Crystal record: CaHfRh2 (P4/mmm)

CaHfRh2 was built from CaTiRh2 (P4/mmm) by replacing Ti by Hf.

Our DFT code relaxed the cell in r2SCAN, with our DFT code's soft PAW datasets, plane waves to 500 eV, Gaussian smearing of 0.1 eV. A copy was also relaxed with PBEsol (our DFT code).

Computing times, on virtual CPUs of a shared AMD EPYC server
Method | k-points | One run
r2SCAN (our DFT code) | 13×13×6 | 47 s on 1 CPU
PBEsol (our DFT code) | 13×13×6 | 29 s on 1 CPU
SCAN (GPAW) | 13×13×6 | not given
MS1 (VASP) | 13×13×6 | not given
HSE06 (our DFT code) | 11×11×5 | 41 s on 6 CPUs
PBEsol+DMFT (w2dynamics) | 16×16×8 | not given
One run is the wall time to compute the 4-atom cell from scratch, at fixed geometry with those k-points, plus any analysis of its bands, orbitals and charges, which differs between methods. DMFT's k-points and times are for primitive cells, which can have fewer atoms, and one run covers its bands and all the iterations of its loop.

The plasma energy is the unscreened one, from the bands' slopes on the Fermi surface, which was sampled on a fine grid of its own, and not on the k-mesh. It is not the plasmon's energy, which is shifted by transitions between bands. Among metals that have been measured, Drude fits to optical data mostly come within 10% of such values for simple and noble metals. They are up to about 40% lower for transition metals and their compounds, and lower still for strongly correlated ones. The mean over directions is a root mean square. Spin-orbit coupling can matter with Hf: in tests on metals with 5d elements, it lowered the plasma energy by 5% typically and 17% at most. The resistivity is only the part that phonons cause in a perfect, ordered crystal, by the Boltzmann equation with harmonic phonons and no thermal expansion. In tests, half of 74 compounds measured 1.1 to 2 times r2SCAN's value, or 1.2 to 2.1 times PBEsol's, in part from their defects. A quarter measured more, carbides often several times as much, and a few about a third less than was computed. Spin-orbit coupling is left out, and can matter with Hf: in tests with Ta, W, Re, Ir and Pt, leaving it out put the resistivity 4 to 36% low. The mean over directions is the inverse of the mean conductivity, and is near a polycrystal's value.

The crystal is tetragonal (P4/mmm). Its primitive cell in JSON:
{"lattice_angstrom": [[3.247, 0.0, 0.0], [0.0, 3.247, 0.0], [0.0, 0.0, 7.0365]], "species": ["Ca", "Hf", "Rh", "Rh"], "fractional": [[0.0, 0.0, 0.0], [0.0, 0.0, 0.5], [0.5, 0.5, 0.286], [0.5, 0.5, 0.714]]}

Formation energy (eV/atom): r2SCAN gives −0.777, PBEsol gives −0.700
Volume per atom (Å³): r2SCAN gives 18.55, PBEsol gives 18.15
Resistivity from phonons at 300 K (mean over directions), in μΩ cm: r2SCAN gives 6.10, PBEsol gives 6.32
Drude plasma energy (mean over directions), in eV: r2SCAN gives 4.49, PBEsol gives 4.35

It has no band gap in r2SCAN. It has none in HSE06 either. Dynamical mean-field theory (PBEsol+DMFT in w2dynamics; U = 4.5 eV and J = 0.67 eV on Rh d) describes the paramagnet at 600 K. Such results depend on U and J. The paramagnet is a Fermi liquid. It has a mass enhancement of 1.1 and no large unscreened d moment.

At 0 K, r2SCAN finds no imaginary vibration in a supercell of 128 atoms.